Relaxed structures from a DFT study of interstitial B in WO3 (P21/c)

They can include metastable forms and reference structures, such as a clean host or a free molecule. Learned potentials proposed many of the starting structures, and made any amorphous part.

A periodic cell (BO48W16, charge +2, net moment 1 μB), relaxed in HSE06:
65
Lattice="0 -10.3897 0 10.5708 0 0.0118 5.0934 -5.1948 7.7434" pbc="T T T"
O 1.43 -3.597 0.013
O 9.177 -6.798 0.104
O 4.051 -6.747 0.064
O 3.954 -1.571 0.061
O 9.314 -1.519 0.072
O 2.362 -10.677 1.734
O 5.007 -10.154 1.711
W 1.276 -9.231 1.679
W 6.542 -9.127 1.672
O 10.496 -5.192 1.712
W 6.41 -3.855 1.699
W 1.356 -3.657 1.739
O 7.646 -10.626 1.752
B 11.462 -6.155 1.831
O 2.146 -5.636 1.753
O 7.602 -5.438 1.773
O 4.92 -5.005 1.822
O 10.29 -10.169 1.861
O 2.848 -8.089 2.026
O 8.021 -2.836 2.041
O 10.935 -7.385 2.058
O 5.434 -2.364 2.124
O 10.713 -2.405 2.094
W 9.068 -11.713 2.178
W 3.963 -11.603 2.214
O 8.122 -8.098 2.233
O 5.509 -7.595 2.184
W 3.975 -6.634 2.195
W 8.942 -6.52 2.183
O 2.875 -2.844 2.194
O 6.459 -9.437 3.844
O 11.81 -9.276 3.814
O 11.779 -4.185 3.797
O 6.487 -4.121 3.822
O 9.088 -11.544 3.897
O 3.91 -11.362 3.922
O 3.814 -6.368 3.899
O 9.126 -6.217 3.876
W 6.563 -9.12 5.547
W 11.691 -8.999 5.534
W 11.851 -3.913 5.529
W 6.411 -3.807 5.536
O 4.929 -13.154 5.622
O 12.921 -12.867 5.572
O 10.207 -7.973 5.589
O 7.633 -7.688 5.564
O 10.255 -13.22 5.655
O 7.624 -12.882 5.682
O 4.963 -8.032 5.686
O 12.895 -7.681 5.716
O 10.572 -10.581 5.929
O 5.272 -5.381 5.937
O 7.899 -10.333 5.984
O 13.152 -10.287 6.033
O 10.561 -5.367 6.031
O 7.857 -5.102 6.009
O 13.174 -5.123 5.954
W 9.206 -11.744 6.076
W 14.379 -11.596 6.135
O 5.274 -10.564 6.131
W 14.49 -6.551 6.083
W 9.097 -6.403 6.102
O 6.33 -14.13 7.714
O 11.741 -14.026 7.721
O 11.554 -8.906 7.721

A periodic cell (BO48W16, charge +1), relaxed in HSE06:
65
Lattice="0 -10.3897 0 10.5708 0 0.0118 5.0934 -5.1948 7.7434" pbc="T T T"
O 4.047 -1.602 0.035
O 3.987 -6.721 0.061
O 9.305 -6.739 0.095
O 9.232 -1.483 0.073
O 2.399 -10.628 1.649
W 6.509 -3.792 1.648
O 5.009 -10.181 1.696
W 1.52 -9.09 1.689
W 6.496 -9.139 1.674
O 7.66 -5.384 1.687
O 5.065 -4.949 1.748
W 1.384 -3.815 1.692
O 7.644 -10.638 1.83
O 10.116 -9.935 1.826
O 2.491 -5.328 1.821
O 10.361 -4.966 1.798
O 10.725 -2.334 2.039
B 9.587 -8.712 2.07
O 8.338 -8.185 2.127
O 2.823 -7.975 2.127
O 5.53 -7.594 2.089
W 9.148 -11.762 2.209
W 3.962 -11.68 2.228
O 10.559 -7.758 2.202
W 4.006 -6.389 2.188
W 9.156 -6.21 2.155
O 8.068 -2.831 2.162
O 2.818 -2.748 2.158
O 5.471 -2.353 2.177
O 11.855 -9.401 3.802
O 6.482 -9.321 3.825
O 6.515 -4.176 3.835
O 11.765 -4.084 3.828
O 9.201 -11.473 3.925
O 3.883 -11.365 3.929
O 3.983 -6.251 3.916
O 9.091 -6.141 3.886
W 6.481 -8.997 5.538
W 11.769 -9 5.51
O 10.269 -7.961 5.511
W 6.484 -3.809 5.533
W 11.763 -3.796 5.547
O 4.978 -13.154 5.615
O 7.669 -12.856 5.604
O 12.953 -12.84 5.638
O 7.668 -7.654 5.592
O 12.958 -7.665 5.587
O 10.259 -13.166 5.668
O 4.978 -7.971 5.673
O 13.214 -5.079 5.939
O 5.326 -10.549 6.031
O 10.611 -10.537 6.018
O 7.922 -10.273 5.973
O 10.614 -5.362 5.999
W 9.154 -11.598 6.088
W 14.44 -11.599 6.113
O 13.205 -10.267 6.051
W 9.153 -6.412 6.085
W 14.445 -6.397 6.098
O 5.329 -5.341 6.057
O 7.92 -5.077 6.053
O 11.759 -14.072 7.706
O 6.446 -13.979 7.736
O 6.49 -8.85 7.711
O 11.658 -8.749 7.679

A periodic cell (BO48W16, charge +2, net moment 1 μB), relaxed in HSE06:
65
Lattice="0 -10.3897 0 10.5708 0 0.0118 5.0934 -5.1948 7.7434" pbc="T T T"
O 1.134 -8.688 0.002
O 9.316 -6.811 0.051
O 4.008 -6.672 0.07
O 9.248 -1.51 0.082
O 2.53 -10.527 1.226
O 7.695 -5.305 1.648
O 5.048 -10.21 1.733
W 6.535 -9.185 1.681
W 1.137 -8.974 1.728
O 10.343 -5.005 1.716
W 1.271 -3.981 1.676
W 6.518 -3.937 1.658
O 7.769 -10.49 1.783
O 10.408 -10.209 1.836
O 2.467 -5.323 1.788
O 5.052 -4.971 1.814
W 9.12 -6.514 1.996
O 2.799 -7.983 2.116
O 5.472 -7.58 2.133
O 8.005 -2.734 2.142
O 10.707 -2.421 2.147
W 3.949 -11.764 2.241
W 9.222 -11.787 2.237
O 8.053 -7.915 2.155
W 3.958 -6.585 2.228
O 2.732 -2.679 2.159
O 5.415 -2.38 2.216
O 10.742 -7.557 2.253
O 11.973 -9.443 3.835
O 6.464 -9.324 3.846
O 9.157 -11.462 3.945
O 3.815 -11.323 3.923
O 3.894 -6.272 3.938
O 9.097 -6.114 3.912
O 6.632 -4.227 3.932
O 11.775 -4.116 3.856
O 4.96 -13.195 5.518
W 6.457 -8.946 5.547
O 10.257 -8.034 5.496
O 12.932 -12.777 5.606
W 11.937 -9.139 5.564
O 7.615 -7.576 5.56
O 12.898 -7.629 5.635
W 9.325 -6.55 5.642
W 6.483 -3.828 5.612
W 11.758 -3.743 5.556
O 10.243 -13.153 5.663
O 7.659 -12.871 5.697
O 4.93 -7.988 5.67
W 14.526 -11.678 6.047
O 5.35 -10.589 6.017
O 10.634 -10.545 5.993
O 7.924 -10.225 5.996
O 5.322 -5.369 6.046
O 10.614 -5.383 5.966
O 13.206 -5.025 6.016
W 9.133 -11.559 6.098
O 13.284 -10.236 6.098
W 14.395 -6.379 6.116
O 7.878 -5.078 6.471
O 11.703 -14.041 7.715
O 6.441 -8.829 7.712
O 11.615 -8.79 7.688
O 8.96 -6.671 7.691
B 8.075 -5.641 7.712

A periodic cell (BO48W16, charge +1), relaxed in HSE06:
65
Lattice="0 -10.3897 0 10.5708 0 0.0118 5.0934 -5.1948 7.7434" pbc="T T T"
O 4.092 -6.756 0.036
O 3.969 -1.615 0.043
O 9.309 -1.54 0.054
O 9.023 -6.889 0.17
O 7.585 -5.201 1.515
O 10.702 -5.135 1.54
W 6.572 -9.313 1.643
W 6.358 -3.731 1.634
O 7.654 -10.723 1.72
O 2.389 -10.635 1.736
O 4.942 -10.126 1.701
W 1.239 -9.17 1.681
W 1.566 -3.916 1.675
O 10.312 -10.17 1.785
O 2.639 -5.37 1.759
O 5.054 -4.925 1.757
B 10.464 -6.366 1.924
O 2.999 -8.104 2.046
O 5.686 -7.543 2.071
O 8.085 -2.82 2.088
O 10.797 -2.481 2.081
O 11.172 -7.459 2.172
W 4.057 -6.687 2.176
O 5.479 -2.208 2.231
W 9.282 -1.486 2.174
W 3.885 -11.594 2.306
W 8.4 -6.592 2.293
O 2.926 -2.784 2.312
O 8.112 -8.35 2.36
O 11.851 -9.37 3.823
O 11.787 -4.214 3.798
O 6.475 -4.098 3.818
O 9.216 -11.53 3.878
O 6.355 -9.505 3.868
O 3.983 -6.394 3.892
O 8.766 -6.11 3.914
O 3.854 -11.258 3.996
O 10.212 -7.92 5.444
W 11.682 -8.965 5.512
O 7.625 -7.743 5.543
W 11.817 -3.911 5.515
W 6.413 -3.784 5.529
O 10.289 -13.196 5.635
O 7.672 -12.9 5.643
O 12.937 -12.887 5.573
W 6.497 -9.139 5.56
O 12.929 -7.686 5.624
O 4.946 -13.112 5.654
O 4.969 -8.043 5.719
O 13.174 -5.157 5.928
O 10.561 -10.516 5.97
O 7.873 -10.38 5.959
O 5.272 -5.352 5.965
O 10.512 -5.366 5.971
W 9.205 -11.705 6.059
O 13.109 -10.279 6.144
W 14.482 -6.514 6.068
W 9.046 -6.413 6.096
O 7.807 -5.109 6.092
W 14.319 -11.597 6.231
O 5.23 -10.567 6.255
O 6.359 -14.056 7.722
O 11.775 -14.132 7.696
O 6.685 -8.761 7.731
O 11.482 -8.627 7.668

A periodic cell (BO48W16, charge +3), relaxed in DD-RSH-CAM:
65
Lattice="0 -10.3897 0 10.5708 0 0.0118 5.0934 -5.1948 7.7434" pbc="T T T"
O 1.074 -8.694 0.013
O 9.377 -6.789 0.079
O 3.998 -6.588 0.053
O 9.238 -1.418 0.066
O 2.567 -10.469 1.223
W 6.537 -9.203 1.673
W 11.683 -8.96 1.718
O 7.819 -5.245 1.684
W 1.287 -3.991 1.673
W 6.5 -3.89 1.67
O 5.096 -10.272 1.765
O 10.433 -5.084 1.768
O 7.821 -10.433 1.858
O 10.465 -10.249 1.867
O 2.562 -5.243 1.854
O 5.164 -5.044 1.859
O 2.723 -7.927 2.061
O 7.995 -7.845 2.083
O 5.409 -7.643 2.055
W 9.085 -6.471 2.087
O 7.955 -2.678 2.092
O 2.676 -2.603 2.114
O 10.653 -2.471 2.064
W 9.228 -11.789 2.224
W 3.949 -6.601 2.216
O 5.35 -2.438 2.199
W 3.925 -11.748 2.256
O 10.637 -7.6 2.266
O 12.004 -9.42 3.831
O 6.441 -9.248 3.849
O 9.194 -11.546 3.929
O 3.805 -11.36 3.921
O 3.911 -6.367 3.918
O 9.04 -6.168 3.906
O 6.675 -4.203 3.93
O 11.764 -4.023 3.855
O 5.011 -13.146 5.516
W 11.974 -9.189 5.542
W 6.452 -8.954 5.546
O 10.33 -7.981 5.553
O 7.67 -7.626 5.599
W 6.504 -3.83 5.593
W 11.769 -3.737 5.555
O 10.298 -13.109 5.725
O 7.698 -12.916 5.732
O 12.995 -12.839 5.672
O 4.985 -7.947 5.73
O 12.956 -7.716 5.69
W 9.324 -6.592 5.7
O 10.593 -10.49 5.943
O 7.888 -10.278 5.913
O 10.535 -5.344 5.88
O 13.136 -5.104 5.932
O 5.309 -10.56 5.989
O 5.263 -5.31 5.985
W 14.55 -11.706 6.1
W 9.134 -11.554 6.09
O 13.254 -10.322 6.09
W 14.391 -6.374 6.104
O 7.809 -5.084 6.476
O 11.709 -14.151 7.712
O 6.467 -8.912 7.716
O 11.599 -8.851 7.722
O 8.955 -6.6 7.663
B 8.061 -5.588 7.71

A periodic cell (BO48W16, charge +2, net moment 1 μB), relaxed in DD-RSH-CAM:
65
Lattice="0 -10.3897 0 10.5708 0 0.0118 5.0934 -5.1948 7.7434" pbc="T T T"
O 1.433 -3.683 0.011
O 4.032 -6.675 0.058
O 9.182 -6.704 0.101
O 3.939 -1.482 0.052
O 9.294 -1.448 0.063
W 1.269 -9.231 1.688
W 6.548 -9.134 1.675
W 6.396 -3.86 1.698
W 1.346 -3.663 1.723
O 2.383 -10.64 1.796
O 7.68 -10.596 1.825
O 5.038 -10.178 1.768
O 2.155 -5.633 1.826
O 7.634 -5.398 1.846
O 10.516 -5.208 1.77
O 10.318 -10.188 1.888
B 11.488 -6.173 1.872
O 4.95 -5.027 1.856
O 2.845 -8.071 1.994
O 10.945 -7.396 2.032
O 7.989 -2.8 2.006
O 10.684 -2.44 2.017
O 5.499 -7.609 2.128
O 2.836 -2.815 2.139
O 5.396 -2.394 2.057
W 9.069 -11.722 2.173
W 3.959 -11.601 2.209
O 8.115 -8.061 2.155
W 3.981 -6.651 2.189
W 8.948 -6.504 2.182
O 6.458 -9.355 3.842
O 11.791 -9.208 3.824
O 11.769 -4.104 3.8
O 6.46 -4.038 3.829
O 9.117 -11.617 3.885
O 3.912 -11.44 3.91
O 3.837 -6.433 3.89
O 9.132 -6.292 3.875
W 6.585 -9.135 5.548
W 11.695 -8.994 5.543
W 11.869 -3.931 5.529
W 6.413 -3.801 5.544
O 12.973 -12.933 5.633
O 10.265 -7.916 5.65
O 7.689 -7.745 5.612
O 10.304 -13.167 5.717
O 4.978 -13.102 5.687
O 7.67 -12.936 5.721
O 5.02 -7.975 5.744
O 12.95 -7.744 5.755
O 10.502 -10.523 5.894
O 7.837 -10.395 5.914
O 5.204 -5.322 5.904
O 7.79 -5.159 5.938
O 13.108 -5.192 5.884
O 13.09 -10.354 5.965
O 10.491 -5.307 5.975
W 9.222 -11.755 6.075
W 14.372 -11.588 6.128
O 5.211 -10.504 6.07
W 14.506 -6.56 6.079
W 9.083 -6.393 6.09
O 6.342 -14.184 7.729
O 11.741 -14.116 7.727
O 11.57 -8.974 7.729

A periodic cell (BO48W16, charge +1), relaxed in DD-RSH-CAM:
65
Lattice="0 -10.3897 0 10.5708 0 0.0118 5.0934 -5.1948 7.7434" pbc="T T T"
O 4.043 -1.516 0.031
O 9.313 -6.661 0.091
O 3.987 -6.629 0.052
O 9.233 -1.402 0.06
W 6.515 -3.812 1.648
O 2.429 -10.587 1.733
W 1.519 -9.087 1.69
W 6.49 -9.144 1.685
O 7.68 -5.378 1.742
W 1.377 -3.813 1.695
O 5.04 -10.208 1.75
O 5.094 -4.974 1.81
O 7.653 -10.622 1.891
O 10.116 -9.945 1.861
O 2.508 -5.291 1.885
O 10.382 -4.987 1.868
B 9.576 -8.72 2.032
O 5.499 -7.616 2.028
O 10.7 -2.35 1.987
O 8.337 -8.18 2.072
O 2.786 -7.928 2.053
O 10.544 -7.762 2.138
O 8.054 -2.816 2.106
O 2.804 -2.727 2.089
O 5.45 -2.385 2.109
W 9.138 -11.768 2.205
W 3.973 -11.701 2.226
W 3.997 -6.391 2.189
W 9.168 -6.219 2.168
O 11.846 -9.315 3.805
O 6.484 -9.237 3.836
O 6.518 -4.096 3.839
O 11.763 -3.993 3.842
O 3.898 -11.459 3.922
O 9.207 -11.549 3.913
O 3.977 -6.331 3.906
O 9.094 -6.214 3.886
W 6.489 -8.993 5.547
W 11.771 -8.991 5.517
W 6.486 -3.799 5.534
O 10.323 -7.908 5.562
O 13.006 -7.722 5.646
W 11.774 -3.792 5.557
O 5.033 -13.105 5.665
O 10.319 -13.113 5.733
O 7.719 -12.909 5.667
O 13.012 -12.9 5.699
O 5.033 -7.921 5.727
O 7.719 -7.709 5.658
O 7.868 -10.329 5.912
O 13.157 -5.142 5.878
O 5.27 -10.497 5.986
O 10.553 -10.485 5.958
O 13.156 -10.326 5.99
O 5.271 -5.293 5.994
O 10.557 -5.307 5.952
O 7.868 -5.129 5.995
W 9.152 -11.594 6.083
W 14.436 -11.589 6.112
W 9.146 -6.397 6.081
W 14.441 -6.395 6.088
O 6.437 -14.072 7.738
O 11.767 -14.147 7.725
O 6.485 -8.926 7.723
O 11.663 -8.84 7.684

A periodic cell (BO48W16, charge +2, net moment 1 μB), relaxed in DD-RSH-CAM:
65
Lattice="0 -10.3897 0 10.5708 0 0.0118 5.0934 -5.1948 7.7434" pbc="T T T"
O 1.107 -8.73 0.006
O 9.338 -6.759 0.039
O 4.006 -6.595 0.059
O 9.244 -1.432 0.072
O 2.573 -10.49 1.219
W 6.534 -9.191 1.684
W 1.134 -8.982 1.72
O 7.747 -5.238 1.675
W 1.279 -3.985 1.683
W 6.521 -3.941 1.653
O 7.813 -10.432 1.847
O 5.09 -10.251 1.783
O 2.512 -5.275 1.847
O 10.398 -5.055 1.77
O 10.463 -10.258 1.875
O 5.103 -5.014 1.858
W 9.12 -6.508 1.989
O 2.761 -7.943 2.063
O 8.005 -7.859 2.091
O 5.427 -7.619 2.077
O 7.948 -2.667 2.092
O 2.679 -2.631 2.116
O 10.649 -2.469 2.09
W 3.939 -11.772 2.232
W 9.215 -11.788 2.229
O 10.699 -7.612 2.229
W 3.953 -6.589 2.221
O 5.356 -2.428 2.198
O 11.987 -9.395 3.84
O 9.168 -11.534 3.935
O 3.794 -11.372 3.91
O 6.462 -9.243 3.856
O 3.901 -6.347 3.925
O 9.076 -6.178 3.919
O 11.76 -4.047 3.864
O 6.655 -4.191 3.956
O 5.013 -13.148 5.536
O 10.311 -7.981 5.525
W 11.94 -9.146 5.559
W 6.462 -8.941 5.554
O 7.657 -7.617 5.629
W 9.321 -6.548 5.641
W 6.498 -3.825 5.625
W 11.76 -3.745 5.563
O 10.294 -13.108 5.715
O 7.703 -12.913 5.747
O 12.982 -12.841 5.654
O 4.976 -7.948 5.722
O 12.948 -7.687 5.688
O 10.579 -10.496 5.941
O 7.879 -10.273 5.937
O 10.562 -5.336 5.925
W 14.528 -11.678 6.045
O 5.299 -10.547 5.967
O 5.279 -5.329 6
O 13.16 -5.083 5.954
W 9.129 -11.554 6.095
O 13.229 -10.299 6.065
W 14.395 -6.375 6.11
O 7.848 -5.107 6.472
O 11.702 -14.123 7.723
O 6.444 -8.906 7.723
O 11.59 -8.841 7.696
O 8.978 -6.616 7.697
B 8.092 -5.615 7.715

A periodic cell (BO48W16, charge +1), relaxed in DD-RSH-CAM:
65
Lattice="0 -10.3897 0 10.5708 0 0.0118 5.0934 -5.1948 7.7434" pbc="T T T"
O 4.083 -6.682 0.029
O 3.972 -1.56 0.023
O 9.301 -1.459 0.044
O 9.03 -6.838 0.173
W 6.574 -9.317 1.647
O 7.608 -5.165 1.564
O 10.739 -5.146 1.571
W 6.342 -3.739 1.633
O 4.948 -10.139 1.739
W 1.23 -9.185 1.688
W 1.581 -3.914 1.675
O 7.66 -10.702 1.782
O 2.396 -10.62 1.776
O 10.326 -10.18 1.825
O 2.658 -5.351 1.821
O 5.076 -4.943 1.801
B 10.486 -6.375 1.924
O 2.98 -8.085 2.001
O 5.652 -7.564 2.021
O 8.067 -2.794 2.037
O 10.778 -2.499 2.016
O 11.154 -7.48 2.142
W 4.047 -6.7 2.174
O 5.452 -2.225 2.191
W 9.28 -1.503 2.161
W 3.887 -11.584 2.309
O 8.083 -8.318 2.31
W 8.414 -6.573 2.283
O 2.908 -2.759 2.271
O 11.855 -9.317 3.829
O 11.773 -4.139 3.803
O 6.476 -4.03 3.835
O 9.229 -11.611 3.861
O 6.338 -9.446 3.878
O 3.986 -6.47 3.887
O 8.759 -6.157 3.912
O 3.865 -11.299 3.99
W 11.685 -8.96 5.517
O 10.272 -7.859 5.471
W 11.834 -3.921 5.516
W 6.421 -3.776 5.539
O 12.997 -12.955 5.617
W 6.52 -9.145 5.563
O 7.684 -7.798 5.569
O 5.007 -13.056 5.699
O 10.351 -13.14 5.696
O 7.728 -12.961 5.692
O 12.984 -7.755 5.682
O 5.036 -7.982 5.779
O 10.494 -10.464 5.921
O 7.819 -10.444 5.9
O 5.196 -5.29 5.917
O 10.442 -5.302 5.929
O 13.105 -5.229 5.864
W 9.213 -11.711 6.057
O 13.055 -10.347 6.1
W 14.49 -6.519 6.063
W 9.036 -6.401 6.084
O 7.736 -5.167 6.055
W 14.319 -11.594 6.235
O 5.175 -10.509 6.237
O 11.783 -14.203 7.704
O 6.352 -14.118 7.737
O 6.725 -8.822 7.735
O 11.464 -8.687 7.673

A periodic cell (BO48W16, charge +3), relaxed in HSE06:
65
Lattice="0 -10.3897 0 10.5708 0 0.0118 5.0934 -5.1948 7.7434" pbc="T T T"
B 2.334 -4.776 0.037
O 3.915 -1.557 0.046
O 9.24 -6.713 0.056
O 1.441 -3.729 0.087
O 9.334 -1.598 0.054
O 2.535 -5.332 1.271
O 7.637 -10.521 1.634
O 5.016 -10.174 1.708
W 1.238 -9.215 1.657
W 6.402 -9.07 1.654
O 5.072 -5.037 1.717
W 6.557 -4.007 1.652
O 2.447 -10.545 1.778
O 10.301 -10.234 1.766
O 7.766 -5.343 1.769
O 10.357 -4.991 1.84
O 8.004 -8.003 2.138
O 2.723 -7.901 2.075
O 10.703 -7.62 2.089
W 11.626 -3.791 2.054
O 8.043 -2.727 2.131
O 5.44 -2.399 2.071
W 3.93 -11.815 2.211
W 8.976 -11.592 2.217
W 9.182 -6.653 2.215
W 3.89 -6.554 2.171
O 2.749 -2.8 2.216
O 10.672 -2.35 2.245
O 5.42 -7.585 2.258
O 6.555 -9.475 3.811
O 11.766 -9.307 3.823
O 3.727 -6.142 3.842
O 6.475 -4.101 3.819
O 3.935 -11.448 3.909
O 8.957 -11.304 3.935
O 9.172 -6.297 3.916
O 11.906 -4.304 3.85
O 10.263 -13.236 5.468
W 6.44 -9.039 5.478
W 11.716 -8.995 5.531
O 4.968 -8.004 5.52
W 6.424 -3.798 5.527
O 4.92 -13.182 5.638
O 12.906 -12.881 5.604
O 7.615 -12.813 5.637
O 10.238 -7.97 5.642
O 7.649 -7.739 5.589
O 12.94 -7.652 5.624
W 11.862 -3.918 5.655
O 10.54 -10.581 5.936
O 5.277 -5.397 5.942
W 9.261 -11.83 6.039
O 5.327 -10.552 6.033
O 13.171 -10.293 5.966
O 10.58 -5.362 6.048
O 7.871 -5.097 5.956
W 14.412 -11.587 6.092
W 14.448 -6.501 6.095
W 9.101 -6.409 6.083
O 13.196 -5.08 6.117
O 7.855 -10.274 6.517
O 6.381 -14.11 7.688
O 11.593 -13.932 7.675
O 9.273 -12.131 7.743
O 11.708 -8.892 7.686

A periodic cell (BO48W16, charge +2, atomic moments summing to 1 μB), relaxed in r2SCAN:
65
Lattice="0 -10.3897 0 10.5708 0 0.0118 5.0934 -5.1948 7.7434" pbc="T T T"
O 4.032 -6.825 0.071
O 9.184 -6.821 0.099
O 3.967 -1.599 0.075
O 9.288 -1.615 0.079
O 2.341 -10.689 1.694
O 7.623 -10.646 1.7
O 4.981 -10.115 1.7
W 1.247 -9.235 1.673
W 6.55 -9.115 1.675
O 2.162 -5.639 1.725
O 7.591 -5.441 1.731
O 10.499 -5.194 1.702
W 6.386 -3.856 1.702
W 1.349 -3.656 1.74
O 10.257 -10.162 1.779
B 11.496 -6.187 1.818
O 4.898 -4.982 1.76
O 2.851 -8.099 2.105
O 10.928 -7.394 2.08
O 8.028 -2.861 2.123
O 10.719 -2.395 2.138
W 9.05 -11.729 2.177
W 3.96 -11.585 2.206
O 8.148 -8.105 2.248
O 5.535 -7.567 2.232
W 3.97 -6.644 2.207
W 8.947 -6.496 2.185
O 2.882 -2.847 2.206
O 5.451 -2.342 2.177
O 6.5 -9.473 3.828
O 11.776 -9.347 3.808
O 6.465 -4.196 3.82
O 11.817 -4.231 3.796
O 9.103 -11.471 3.903
O 3.879 -11.321 3.926
O 3.832 -6.289 3.917
O 9.106 -6.174 3.895
W 6.601 -9.141 5.548
W 11.678 -9.002 5.536
O 7.581 -7.629 5.549
W 11.888 -3.933 5.537
W 6.397 -3.81 5.539
O 10.204 -13.275 5.615
O 4.872 -13.202 5.589
O 7.569 -12.822 5.616
O 12.865 -12.806 5.551
O 4.919 -8.085 5.643
O 10.152 -8.019 5.567
O 12.844 -7.621 5.643
O 10.621 -10.633 5.986
O 7.961 -10.273 6.014
O 5.327 -5.435 6.005
O 10.613 -5.415 6.043
O 13.24 -5.061 6.001
O 7.911 -5.038 6.049
W 9.228 -11.794 6.071
W 14.378 -11.589 6.127
O 5.324 -10.609 6.124
O 13.196 -10.221 6.069
W 14.513 -6.599 6.079
W 9.099 -6.399 6.103
O 6.352 -14.053 7.705
O 11.726 -13.977 7.713
O 6.499 -8.761 7.743
O 11.565 -8.83 7.714

A periodic cell (BO48W16, charge +3), relaxed in DD-RSH-CAM:
65
Lattice="0 -10.3897 0 10.5708 0 0.0118 5.0934 -5.1948 7.7434" pbc="T T T"
O 9.24 -6.63 0.05
B 2.319 -4.801 0.04
O 3.913 -1.474 0.033
O 9.35 -1.538 0.039
O 1.419 -3.788 0.089
O 2.573 -5.308 1.274
O 7.696 -10.457 1.671
W 1.244 -9.226 1.664
W 6.4 -9.073 1.658
W 6.559 -4.015 1.656
O 2.491 -10.5 1.835
O 10.355 -10.289 1.819
O 5.071 -10.22 1.76
O 7.813 -5.286 1.831
O 5.115 -5.078 1.763
O 10.413 -5.045 1.881
O 2.683 -7.865 2.019
O 10.652 -7.67 2.036
O 5.391 -2.442 2.019
O 7.953 -7.94 2.087
W 11.624 -3.797 2.058
O 7.994 -2.672 2.073
W 3.924 -11.823 2.204
W 8.975 -11.589 2.22
O 5.37 -7.633 2.231
W 9.181 -6.653 2.208
W 3.878 -6.56 2.156
O 2.708 -2.763 2.151
O 10.62 -2.407 2.205
O 6.577 -9.421 3.829
O 11.756 -9.234 3.835
O 3.705 -6.188 3.819
O 6.469 -4.021 3.831
O 3.939 -11.533 3.901
O 8.944 -11.358 3.93
O 9.183 -6.368 3.906
O 11.914 -4.225 3.855
O 10.312 -13.177 5.492
W 6.455 -9.032 5.493
W 11.719 -8.991 5.537
W 6.431 -3.79 5.534
O 5.03 -7.953 5.551
O 7.703 -7.787 5.639
O 4.97 -13.137 5.697
O 7.657 -12.853 5.691
O 12.954 -12.936 5.678
O 10.298 -7.916 5.699
O 12.996 -7.713 5.668
W 11.865 -3.92 5.669
O 10.484 -10.528 5.896
O 13.128 -10.346 5.903
O 5.214 -5.346 5.891
O 7.817 -5.148 5.897
W 9.269 -11.819 6.043
O 5.282 -10.507 5.984
O 10.516 -5.303 5.991
W 14.41 -11.577 6.09
W 14.451 -6.501 6.09
W 9.092 -6.4 6.074
O 13.129 -5.146 6.074
O 7.81 -10.312 6.526
O 6.383 -14.192 7.699
O 11.569 -13.992 7.68
O 9.305 -12.084 7.737
O 11.713 -8.969 7.695
